Crystal record: WSnHfSe6 (P3m1)

This crystal was modelled from VSnPtSe6 (P3m1; itself made from SnSe2 by substitution) by replacing Pt by Hf, then replacing V by W.

The geometry is from rev-vdW-DF2 (VASP, 500 eV cutoff) under symmetry constraints.

Computing times, on virtual CPUs of a shared server
Method | k-points | One run
rev-vdW-DF2 (VASP) | 9×9×2 | 3.6 min on 12 CPUs
LAK (VASP) | 9×9×2 | 9.8 min on 2 CPUs
HSE06 (VASP) | 5×5×1 | 3.5 min on 8 CPUs
One run is the wall time to compute the 9-atom cell from scratch, at fixed geometry with those k-points, plus any analysis of its bands, orbitals and charges, which differs between methods.

A machine-learned potential finds that this structure, once disturbed, distorts and gains at least 60 meV per atom. The density of states is a broadened average over interpolated bands, and can be 20% or more from the value at the Fermi level itself.

The crystal is trigonal (P3m1). Its primitive cell in POSCAR format:
WSnHfSe6
1.0
1.8325 3.1739 0
1.8325 -3.1739 0
0 0 -18.4014
W Se Sn Hf
1 6 1 1
Direct
0 0 0.6678
0.6667 0.3333 0.2466
0.3333 0.6667 0.0829
0.6667 0.3333 0.5851
0.3333 0.6667 0.4276
0.6667 0.3333 0.9075
0.3333 0.6667 0.7503
0 0 0.3368
0 0 0.9954

Method | Formation energy (eV/atom) | Volume per atom (Å³) | Density of states at E_F (states/eV per atom)
rev-vdW-DF2 | −0.588 | 23.78 | 0.22

It has no band gap in rev-vdW-DF2, and the states at the Fermi level are mainly W d and Se p.